Relaxed structures: FeCoPtNi5

In FeCoPtNi5, one Pt atom in 4 was replaced by Zn or Pb. All runs used one cell of 32 atoms, in which the atoms and the lattice relaxed.

Zn substituting for Pt in FeCoPtNi5 (P4/mmm), 1 in 4, spin-polarized, relaxed in PBEsol:
{"group": "I4/mmm", "cell": {"a": 7.077, "c": 14.136}, "sites": [["Co", "8h", 0.249, 0.249, 0], ["Fe", "4d", 0, 0.5, 0.25], ["Fe", "4e", 0, 0, 0.2492], ["Ni", "8f", 0.25, 0.25, 0.25], ["Ni", "16n", 0, 0.2481, 0.1281], ["Ni", "16n", 0, 0.2502, 0.3701], ["Pt", "2b", 0, 0, 0.5], ["Pt", "4c", 0, 0.5, 0], ["Zn", "2a", 0, 0, 0]]}

Zn substituting for Pt in FeCoPtNi5 (P4/mmm), 1 in 4, spin-polarized, relaxed in r2SCAN:
{"group": "I4/mmm", "cell": {"a": 7.111, "c": 14.294}, "sites": [["Co", "8h", 0.2493, 0.2493, 0], ["Fe", "4d", 0, 0.5, 0.25], ["Fe", "4e", 0, 0, 0.2488], ["Ni", "8f", 0.25, 0.25, 0.25], ["Ni", "16n", 0, 0.2488, 0.128], ["Ni", "16n", 0, 0.25, 0.3697], ["Pt", "2b", 0, 0, 0.5], ["Pt", "4c", 0, 0.5, 0], ["Zn", "2a", 0, 0, 0]]}

Pb substituting for Pt in FeCoPtNi5 (P4/mmm), 1 in 4, spin-polarized, relaxed in PBEsol:
{"group": "I4/mmm", "cell": {"a": 7.139, "c": 14.236}, "sites": [["Co", "8h", 0.2428, 0.2428, 0.5], ["Fe", "4d", 0, 0.5, 0.25], ["Fe", "4e", 0, 0, 0.2491], ["Ni", "8f", 0.25, 0.25, 0.25], ["Ni", "16n", 0, 0.2487, 0.3697], ["Ni", "16n", 0, 0.2564, 0.1321], ["Pb", "2a", 0, 0, 0], ["Pt", "2b", 0, 0, 0.5], ["Pt", "4c", 0, 0.5, 0]]}

Pb substituting for Pt in FeCoPtNi5 (P4/mmm), 1 in 4, spin-polarized, relaxed in r2SCAN:
{"group": "I4/mmm", "cell": {"a": 7.187, "c": 14.373}, "sites": [["Co", "8h", 0.2419, 0.2419, 0.5], ["Fe", "4d", 0, 0.5, 0.25], ["Fe", "4e", 0, 0, 0.2493], ["Ni", "8f", 0.25, 0.25, 0.25], ["Ni", "16n", 0, 0.2491, 0.3695], ["Ni", "16n", 0, 0.2568, 0.1324], ["Pb", "2a", 0, 0, 0], ["Pt", "2b", 0, 0, 0.5], ["Pt", "4c", 0, 0.5, 0]]}
